Relaxed structures: Ba3TiMoO8

In Ba3TiMoO8, a fraction x of the Ba atoms was replaced by Sr. Every composition used one cell of 13 atoms with 3 of these sites, and the atoms and the lattice relaxed.

Ba3TiMoO8 (R3m), relaxed in PBE (CP2K):
{"group": "R3m", "cell": {"a": 6.044, "c": 21.783}, "sites": [["Ba", "3a", 0, 0, 0.0109], ["Ba", "3a", 0, 0, 0.1991], ["Ba", "3a", 0, 0, 0.793], ["Mo", "3a", 0, 0, 0.5914], ["O", "3a", 0, 0, 0.3226], ["O", "3a", 0, 0, 0.6728], ["O", "9b", 0.0085, 0.5042, 0.232], ["O", "9b", 0.1689, 0.3379, 0.1028], ["Ti", "3a", 0, 0, 0.4061]]}

Ba2SrTiMoO8 (R3m), unstable to distortion according to a learned potential, relaxed in PBE (CP2K):
{"group": "R3m", "cell": {"a": 6.001, "c": 21.591}, "sites": [["Ba", "3a", 0, 0, 0.1987], ["Ba", "3a", 0, 0, 0.7943], ["Mo", "3a", 0, 0, 0.5937], ["O", "3a", 0, 0, 0.3194], ["O", "3a", 0, 0, 0.6755], ["O", "9b", 0.0062, 0.5031, 0.2339], ["O", "9b", 0.167, 0.334, 0.0992], ["Sr", "3a", 0, 0, 0.0164], ["Ti", "3a", 0, 0, 0.4028]]}

BaSr2TiMoO8 (R3m), relaxed in PBE (CP2K):
{"group": "R3m", "cell": {"a": 5.951, "c": 20.915}, "sites": [["Ba", "3a", 0, 0, 0.7969], ["Mo", "3a", 0, 0, 0.5925], ["O", "3a", 0, 0, 0.316], ["O", "3a", 0, 0, 0.6765], ["O", "9b", 0.0005, 0.5002, 0.7683], ["O", "9b", 0.0013, 0.5006, 0.2337], ["Sr", "3a", 0, 0, 0.0135], ["Sr", "3a", 0, 0, 0.1958], ["Ti", "3a", 0, 0, 0.4028]]}

Sr3TiMoO8 (R3m), unstable to distortion according to a learned potential, relaxed in PBE (CP2K):
{"group": "R3m", "cell": {"a": 5.87, "c": 20.467}, "sites": [["Mo", "3a", 0, 0, 0.4073], ["O", "3a", 0, 0, 0.3209], ["O", "3a", 0, 0, 0.6847], ["O", "9b", 0.0017, 0.5009, 0.768], ["O", "9b", 0.1683, 0.3366, 0.5638], ["Sr", "3a", 0, 0, 0.203], ["Sr", "3a", 0, 0, 0.8047], ["Sr", "3a", 0, 0, 0.9877], ["Ti", "3a", 0, 0, 0.5961]]}
